Relaxed structures: PdTe

Films of PdTe with (10-10) faces were cut to different thicknesses. Each has the bulk's composition, and bare surfaces. The in-plane lattice was held at the bulk's, and all atoms relaxed.

PdTe (P63/mmc), relaxed in SOGGA (VASP):
{"group": "P6_3/mmc", "cell": {"a": 4.143, "c": 5.571}, "sites": [["Pd", "2a", 0, 0, 0], ["Te", "2c", "1/3", "2/3", 0.25]]}

The (10-10) surface of PdTe (P63/mmc), 3.6 Å film, relaxed in SOGGA (VASP):
4
Lattice="4.1428 0 0 0 5.5709 0 0 0 15.4007" pbc="T T F"
Te 0 1.393 6.748
Pd 2.071 0 7.7
Pd 2.071 2.785 7.7
Te 0 4.178 8.653

The (10-10) surface of PdTe (P63/mmc), 7.2 Å film, relaxed in SOGGA (VASP):
8
Lattice="4.1428 0 0 0 5.5709 0 0 0 19.0018" pbc="T T F"
Te 0 1.393 6.667
Pd 2.071 0.021 7.816
Pd 2.071 2.764 7.816
Te 0 4.178 8.766
Te 2.071 1.393 10.236
Pd 0 2.807 11.185
Pd 0 5.55 11.185
Te 2.071 4.178 12.334

The (10-10) surface of PdTe (P63/mmc), 10.8 Å film, relaxed in SOGGA (VASP):
12
Lattice="4.1428 0 0 0 5.5709 0 0 0 22.6029" pbc="T T F"
Te 0 1.393 6.672
Pd 2.071 0.011 7.808
Pd 2.071 2.774 7.808
Te 0 4.178 8.836
Te 2.071 1.393 10.187
Pd 0 0 11.301
Pd 0 2.785 11.301
Te 2.071 4.178 12.416
Te 0 1.393 13.767
Pd 2.071 2.797 14.795
Pd 2.071 5.56 14.795
Te 0 4.178 15.931

The (10-10) surface of PdTe (P63/mmc), 14.4 Å film, relaxed in SOGGA (VASP):
16
Lattice="4.1428 0 0 0 5.5709 0 0 0 26.2039" pbc="T T F"
Te 0 1.393 6.673
Pd 2.071 0.008 7.806
Pd 2.071 2.778 7.806
Te 0 4.178 8.839
Te 2.071 1.393 10.184
Pd 0 2.787 11.288
Pd 0 5.569 11.288
Te 2.071 4.178 12.482
Te 0 1.393 13.722
Pd 2.071 0.002 14.916
Pd 2.071 2.784 14.916
Te 0 4.178 16.02
Te 2.071 1.393 17.365
Pd 0 2.793 18.398
Pd 0 5.563 18.398
Te 2.071 4.178 19.531
